Relaxed structures: CdHgTe2

In CdHgTe2, one Hg atom in 9 was replaced by Li, Al or Ga. All runs used one cell of 36 atoms, in which the atoms and the lattice relaxed.

Li substituting for Hg in CdHgTe2 (P3m1), 1 in 9, relaxed in PBEsol (Quantum ESPRESSO):
{"group": "R3m", "cell": {"a": 13.715, "c": 22.551}, "sites": [["Cd", "9b", 0.2175, 0.1087, 0.0567], ["Cd", "9b", 0.2213, 0.4426, 0.0547], ["Cd", "9b", 0.2216, 0.4433, 0.3902], ["Hg", "3a", 0, 0, 0.2228], ["Hg", "3a", 0, 0, 0.5556], ["Hg", "18c", 0.0069, 0.3355, 0.5547], ["Li", "3a", 0, 0, 0.8924], ["Te", "3a", 0, 0, 0.0114], ["Te", "3a", 0, 0, 0.3479], ["Te", "3a", 0, 0, 0.6803], ["Te", "9b", 0.2111, 0.1055, 0.8472], ["Te", "9b", 0.2216, 0.4433, 0.1798], ["Te", "9b", 0.2217, 0.4434, 0.8482], ["Te", "18c", 0.0001, 0.3349, 0.3469]]}

Al substituting for Hg in CdHgTe2 (P3m1), 1 in 9, relaxed in PBEsol (Quantum ESPRESSO):
{"group": "R3m", "cell": {"a": 13.839, "c": 22.386}, "sites": [["Al", "3a", 0, 0, 0.8879], ["Cd", "9b", 0.2184, 0.1092, 0.7234], ["Cd", "9b", 0.2211, 0.1106, 0.3887], ["Cd", "9b", 0.2215, 0.443, 0.7188], ["Hg", "3a", 0, 0, 0.221], ["Hg", "3a", 0, 0, 0.5528], ["Hg", "18c", 0.0027, 0.3352, 0.889], ["Te", "3a", 0, 0, 0.0072], ["Te", "3a", 0, 0, 0.3472], ["Te", "3a", 0, 0, 0.6798], ["Te", "9b", 0.2102, 0.1051, 0.8511], ["Te", "9b", 0.2211, 0.1106, 0.1785], ["Te", "9b", 0.2218, 0.4437, 0.1813], ["Te", "18c", 0.0004, 0.3355, 0.0157]]}

Ga substituting for Hg in CdHgTe2 (P3m1), 1 in 9, relaxed in PBEsol (Quantum ESPRESSO):
{"group": "R3m", "cell": {"a": 13.843, "c": 22.382}, "sites": [["Cd", "9b", 0.1101, 0.2202, 0.9427], ["Cd", "9b", 0.1108, 0.2215, 0.2779], ["Cd", "9b", 0.1108, 0.5554, 0.2819], ["Ga", "3a", 0, 0, 0.7805], ["Hg", "3a", 0, 0, 0.1113], ["Hg", "3a", 0, 0, 0.4449], ["Hg", "18c", 0.0004, 0.3306, 0.4446], ["Te", "3a", 0, 0, 0.319], ["Te", "3a", 0, 0, 0.6595], ["Te", "3a", 0, 0, 0.9848], ["Te", "9b", 0.1073, 0.2146, 0.8153], ["Te", "9b", 0.1103, 0.2206, 0.4886], ["Te", "9b", 0.111, 0.222, 0.1519], ["Te", "18c", 0.0019, 0.3338, 0.9846]]}
